Computed properties of LaAuCuGa2 (P4/nmm)

The starting structure is a calculated one from the Open Quantum Materials Database.

Method
The geometry is from r2SCAN (VASP, 500 eV cutoff) under symmetry constraints. Single-point runs followed with PBEsol+D3(BJ) (GPAW). Values from PBEsol (VASP) and the machine-learned potential SevenNet-l3i5 follow a separate relaxation.

Computing times, on virtual CPUs of a shared Intel Xeon server
Method | k-points | One run
r2SCAN (VASP) | 7×7×3 | not given
r2SCAN (GPAW) | 7×7×3 | 12 min on 6 CPUs
PBEsol (VASP) | 7×7×3 | not given
PBEsol+D3(BJ) (GPAW) | 7×7×3 | 4.9 min on 2 CPUs
OFR2 (VASP) | 7×7×3 | not given
LAK (VASP) | 7×7×3 | not given
SevenNet-l3i5 | n/a | under 1 s on 1 CPU
One run is the wall time to compute the 10-atom cell from scratch, at fixed geometry with those k-points, plus any analysis of its bands, orbitals and charges, which differs between methods.

The density of states is a broadened average over interpolated bands, and can be 20% or more from the value at the Fermi level itself. The k-mesh alone can make changes of about 3% in the density of states, so its trend here is hardly resolved.

Structure
{"space_group": "P4/nmm (No. 129, origin choice 1)", "abc_angstrom": [4.355, 4.355, 10.249], "angles": [90, 90, 90], "sites": [["Cu", "2c", 0, 0.5, 0.3804], ["Ga", "2b", 0, 0, 0.5], ["Ga", "2c", 0, 0.5, 0.145], ["La", "2c", 0.5, 0, 0.2568], ["Au", "2a", 0, 0, 0]]}

Properties
Formation energy (eV/atom): r2SCAN gives −0.621, PBEsol gives −0.582, SevenNet-l3i5 gives −0.587
Volume per atom (Å³): r2SCAN gives 19.44, PBEsol gives 18.93, SevenNet-l3i5 gives 19.97
Density of states at E_F (states/eV per atom): r2SCAN gives 0.53, PBEsol gives 0.59, PBEsol+D3(BJ) gives 0.60

It has no band gap in r2SCAN.

Stability
At 0 K, SevenNet-l3i5 finds a vibration that is very soft or unstable.